Relaxed structures: NpAs2

In NpAs2, every As atom was replaced by P or Sb. Each began in the structure of NpAs2, and the atoms and the lattice relaxed within its symmetry.

NpAs2 (P4/nmm), spin-polarized, relaxed in LDA (our DFT code):
{"group": "P4/nmm", "origin": 2, "cell": {"a": 3.877, "c": 7.843}, "sites": [["As", "2a", 0.25, 0.75, 0], ["As", "2c", 0.25, 0.25, 0.3555], ["Np", "2c", 0.25, 0.25, 0.7138]]}

NpP2 (P4/nmm), spin-polarized, unstable to distortion according to a learned potential, relaxed in LDA (our DFT code):
{"group": "P4/nmm", "origin": 2, "cell": {"a": 3.695, "c": 7.481}, "sites": [["Np", "2c", 0.25, 0.25, 0.7147], ["P", "2a", 0.25, 0.75, 0], ["P", "2c", 0.25, 0.25, 0.3558]]}

NpP2 (P4/nmm), spin-polarized, unstable to distortion according to a learned potential, relaxed in r2SCAN (VASP):
{"group": "P4/nmm", "origin": 2, "cell": {"a": 3.812, "c": 7.94}, "sites": [["Np", "2c", 0.25, 0.25, 0.7167], ["P", "2a", 0.25, 0.75, 0], ["P", "2c", 0.25, 0.25, 0.3621]]}

NpSb2 (P4/nmm), spin-polarized, not the ground state, relaxed in LDA (our DFT code):
{"group": "P4/nmm", "origin": 2, "cell": {"a": 4.226, "c": 8.398}, "sites": [["Np", "2c", 0.25, 0.25, 0.7154], ["Sb", "2a", 0.25, 0.75, 0], ["Sb", "2c", 0.25, 0.25, 0.3528]]}

NpSb2 (P4/nmm), spin-polarized, not the ground state, relaxed in r2SCAN (VASP):
{"group": "P4/nmm", "origin": 2, "cell": {"a": 4.339, "c": 8.839}, "sites": [["Np", "2c", 0.25, 0.25, 0.7185], ["Sb", "2a", 0.25, 0.75, 0], ["Sb", "2c", 0.25, 0.25, 0.3596]]}
